Relaxed structures: AgInSe2

Biaxial strain was applied to AgInSe2 in the (11-20) plane. Positive strain is tensile. The atoms and the rest of the lattice relaxed, so that the only stress is the imposed one.

AgInSe2 (R-3m), -1.5% biaxial strain in the (11-20) plane, relaxed in r2SCAN (our DFT code):
{"group": "C2/m", "cell": {"a": 6.762, "b": 4.018, "c": 6.91, "beta": 109.04}, "sites": [["Ag", "2a", 0, 0, 0], ["In", "2d", 0, 0.5, 0.5], ["Se", "4i", 0.2479, 0, 0.741]]}

AgInSe2 (R-3m), -1.5% biaxial strain in the (11-20) plane, relaxed in PBEsol (our DFT code):
{"group": "C2/m", "cell": {"a": 6.722, "b": 4.002, "c": 6.73, "beta": 109.45}, "sites": [["Ag", "2a", 0, 0, 0], ["In", "2d", 0, 0.5, 0.5], ["Se", "4i", 0.2495, 0, 0.7523]]}

AgInSe2 (R-3m), -1.5% biaxial strain in the (11-20) plane, relaxed in r2SCAN+D4 (our DFT code):
{"group": "C2/m", "cell": {"a": 6.735, "b": 4.003, "c": 6.873, "beta": 109.06}, "sites": [["Ag", "2a", 0, 0, 0], ["In", "2d", 0, 0.5, 0.5], ["Se", "4i", 0.248, 0, 0.7418]]}

AgInSe2 (R-3m), -1.5% biaxial strain in the (11-20) plane, relaxed in HSE06 (our DFT code):
{"group": "C2/m", "cell": {"a": 6.744, "b": 4.005, "c": 6.98, "beta": 108.79}, "sites": [["Ag", "2a", 0, 0, 0], ["In", "2d", 0, 0.5, 0.5], ["Se", "4i", 0.2483, 0, 0.7361]]}

AgInSe2 (R-3m), -0.75% biaxial strain in the (11-20) plane, relaxed in r2SCAN (our DFT code):
{"group": "C2/m", "cell": {"a": 6.814, "b": 3.99, "c": 6.963, "beta": 109.04}, "sites": [["Ag", "2a", 0, 0, 0], ["In", "2d", 0, 0.5, 0.5], ["Se", "4i", 0.2471, 0, 0.7401]]}

AgInSe2 (R-3m), -0.75% biaxial strain in the (11-20) plane, relaxed in PBEsol (our DFT code):
{"group": "C2/m", "cell": {"a": 6.773, "b": 3.971, "c": 6.782, "beta": 109.45}, "sites": [["Ag", "2a", 0, 0, 0], ["In", "2d", 0, 0.5, 0.5], ["Se", "4i", 0.2498, 0, 0.7517]]}

AgInSe2 (R-3m), -0.75% biaxial strain in the (11-20) plane, relaxed in r2SCAN+D4 (our DFT code):
{"group": "C2/m", "cell": {"a": 6.786, "b": 3.975, "c": 6.926, "beta": 109.06}, "sites": [["Ag", "2a", 0, 0, 0], ["In", "2d", 0, 0.5, 0.5], ["Se", "4i", 0.2473, 0, 0.7409]]}

AgInSe2 (R-3m), -0.75% biaxial strain in the (11-20) plane, relaxed in HSE06 (our DFT code):
{"group": "C2/m", "cell": {"a": 6.795, "b": 3.978, "c": 7.033, "beta": 108.79}, "sites": [["Ag", "2a", 0, 0, 0], ["In", "2d", 0, 0.5, 0.5], ["Se", "4i", 0.2468, 0, 0.735]]}

AgInSe2 (R-3m), +0.75% biaxial strain in the (11-20) plane, relaxed in r2SCAN (our DFT code):
{"group": "C2/m", "cell": {"a": 6.917, "b": 3.939, "c": 7.068, "beta": 109.04}, "sites": [["Ag", "2a", 0, 0, 0], ["In", "2d", 0, 0.5, 0.5], ["Se", "4i", 0.246, 0, 0.7382]]}

AgInSe2 (R-3m), +0.75% biaxial strain in the (11-20) plane, relaxed in PBEsol (our DFT code):
{"group": "C2/m", "cell": {"a": 6.876, "b": 3.909, "c": 6.884, "beta": 109.45}, "sites": [["Ag", "2a", 0, 0, 0], ["In", "2d", 0, 0.5, 0.5], ["Se", "4i", 0.2488, 0.5, 0.2496]]}

AgInSe2 (R-3m), +0.75% biaxial strain in the (11-20) plane, relaxed in r2SCAN+D4 (our DFT code):
{"group": "C2/m", "cell": {"a": 6.889, "b": 3.922, "c": 7.03, "beta": 109.06}, "sites": [["Ag", "2a", 0, 0, 0], ["In", "2d", 0, 0.5, 0.5], ["Se", "4i", 0.2462, 0, 0.7391]]}

AgInSe2 (R-3m), +0.75% biaxial strain in the (11-20) plane, relaxed in HSE06 (our DFT code):
{"group": "C2/m", "cell": {"a": 6.898, "b": 3.93, "c": 7.139, "beta": 108.79}, "sites": [["Ag", "2a", 0, 0, 0], ["In", "2d", 0, 0.5, 0.5], ["Se", "4i", 0.242, 0, 0.733]]}

AgInSe2 (R-3m), +1.5% biaxial strain in the (11-20) plane, relaxed in r2SCAN (our DFT code):
{"group": "C2/m", "cell": {"a": 6.968, "b": 3.916, "c": 7.121, "beta": 109.04}, "sites": [["Ag", "2a", 0, 0, 0], ["In", "2d", 0, 0.5, 0.5], ["Se", "4i", 0.2399, 0, 0.7375]]}

AgInSe2 (R-3m), +1.5% biaxial strain in the (11-20) plane, relaxed in PBEsol (our DFT code):
{"group": "C2/m", "cell": {"a": 6.927, "b": 3.88, "c": 6.935, "beta": 109.45}, "sites": [["Ag", "2a", 0, 0, 0], ["In", "2d", 0, 0.5, 0.5], ["Se", "4i", 0.2468, 0.5, 0.2504]]}

AgInSe2 (R-3m), +1.5% biaxial strain in the (11-20) plane, relaxed in r2SCAN+D4 (our DFT code):
{"group": "C2/m", "cell": {"a": 6.94, "b": 3.898, "c": 7.083, "beta": 109.06}, "sites": [["Ag", "2a", 0, 0, 0], ["In", "2d", 0, 0.5, 0.5], ["Se", "4i", 0.2441, 0, 0.7383]]}

AgInSe2 (R-3m), +1.5% biaxial strain in the (11-20) plane, relaxed in HSE06 (our DFT code):
{"group": "C2/m", "cell": {"a": 6.949, "b": 3.908, "c": 7.192, "beta": 108.79}, "sites": [["Ag", "2a", 0, 0, 0], ["In", "2d", 0, 0.5, 0.5], ["Se", "4i", 0.2398, 0, 0.7323]]}

AgInSe2 (R-3m), +1.5% biaxial strain in the (11-20) plane, relaxed in LDA (SIESTA):
{"group": "C2/m", "cell": {"a": 6.921, "b": 3.88, "c": 6.93, "beta": 109.45}, "sites": [["Ag", "2a", 0, 0, 0], ["In", "2d", 0, 0.5, 0.5], ["Se", "4i", 0.2488, 0.5, 0.2499]]}

AgInSe2 (R-3m), +1.5% biaxial strain in the (11-20) plane, other dimensions held, relaxed in r2SCAN (our DFT code):
{"group": "C2/m", "cell": {"a": 6.968, "b": 3.964, "c": 7.121, "beta": 109.04}, "sites": [["Ag", "2a", 0, 0, 0], ["In", "2d", 0, 0.5, 0.5], ["Se", "4i", 0.239, 0, 0.7369]]}

AgInSe2 (R-3m), +1.5% biaxial strain in the (11-20) plane, other dimensions held, relaxed in PBEsol (our DFT code):
{"group": "C2/m", "cell": {"a": 6.927, "b": 3.94, "c": 6.935, "beta": 109.45}, "sites": [["Ag", "2a", 0, 0, 0], ["In", "2d", 0, 0.5, 0.5], ["Se", "4i", 0.2483, 0.5, 0.2508]]}

AgInSe2 (R-3m), +1.5% biaxial strain in the (11-20) plane, other dimensions held, relaxed in r2SCAN+D4 (our DFT code):
{"group": "C2/m", "cell": {"a": 6.94, "b": 3.948, "c": 7.083, "beta": 109.06}, "sites": [["Ag", "2a", 0, 0, 0], ["In", "2d", 0, 0.5, 0.5], ["Se", "4i", 0.2412, 0, 0.7378]]}

AgInSe2 (R-3m), +1.5% biaxial strain in the (11-20) plane, other dimensions held, relaxed in HSE06 (our DFT code):
{"group": "C2/m", "cell": {"a": 6.949, "b": 3.953, "c": 7.192, "beta": 108.79}, "sites": [["Ag", "2a", 0, 0, 0], ["In", "2d", 0, 0.5, 0.5], ["Se", "4i", 0.2366, 0, 0.7317]]}
